Relaxed structures: Pb2SeTe

In Pb2SeTe, one Pb atom in 14 was replaced by Al, Tl or Bi. All runs used one cell of 28 atoms, in which the atoms and the lattice relaxed.

Al substituting for Pb in Pb2SeTe (R-3m), 1 in 14, relaxed in PBEsol (VASP):
{"group": "R3", "cell": {"a": 11.687, "c": 21.375}, "sites": [["Al", "3a", 0, 0, 0.8321], ["Pb", "3a", 0, 0, 0.3158], ["Pb", "9b", 0.0381, 0.2366, 0.9839], ["Pb", "9b", 0.0515, 0.2408, 0.494], ["Pb", "9b", 0.1399, 0.7103, 0.3162], ["Pb", "9b", 0.145, 0.7196, 0.827], ["Se", "3a", 0, 0, 0.572], ["Se", "9b", 0.0512, 0.2405, 0.238], ["Se", "9b", 0.1631, 0.7012, 0.5632], ["Te", "3a", 0, 0, 0.0714], ["Te", "9b", 0.038, 0.2155, 0.7425], ["Te", "9b", 0.1446, 0.7185, 0.0715]]}

Tl substituting for Pb in Pb2SeTe (R-3m), 1 in 14, relaxed in PBEsol (VASP):
{"group": "R3", "cell": {"a": 11.738, "c": 21.618}, "sites": [["Pb", "3a", 0, 0, 0.6842], ["Pb", "9b", 0.0466, 0.8092, 0.3505], ["Pb", "9b", 0.0484, 0.8097, 0.8399], ["Pb", "9b", 0.1423, 0.4295, 0.6845], ["Pb", "9b", 0.1436, 0.428, 0.1729], ["Se", "3a", 0, 0, 0.4288], ["Se", "9b", 0.0488, 0.8075, 0.0946], ["Se", "9b", 0.1422, 0.4281, 0.4284], ["Te", "3a", 0, 0, 0.9284], ["Te", "9b", 0.0478, 0.8093, 0.5956], ["Te", "9b", 0.1409, 0.4257, 0.9289], ["Tl", "3a", 0, 0, 0.1733]]}

Bi substituting for Pb in Pb2SeTe (R-3m), 1 in 14, relaxed in PBEsol (VASP):
{"group": "R3", "cell": {"a": 11.71, "c": 21.776}, "sites": [["Bi", "3a", 0, 0, 0.8258], ["Pb", "3a", 0, 0, 0.3158], ["Pb", "9b", 0.047, 0.2368, 0.4939], ["Pb", "9b", 0.0492, 0.2397, 0.9822], ["Pb", "9b", 0.1412, 0.7142, 0.3149], ["Pb", "9b", 0.1437, 0.7138, 0.8267], ["Se", "3a", 0, 0, 0.5724], ["Se", "9b", 0.0482, 0.238, 0.2385], ["Se", "9b", 0.1471, 0.7116, 0.5705], ["Te", "3a", 0, 0, 0.0712], ["Te", "9b", 0.0451, 0.2328, 0.7395], ["Te", "9b", 0.1428, 0.7141, 0.072]]}
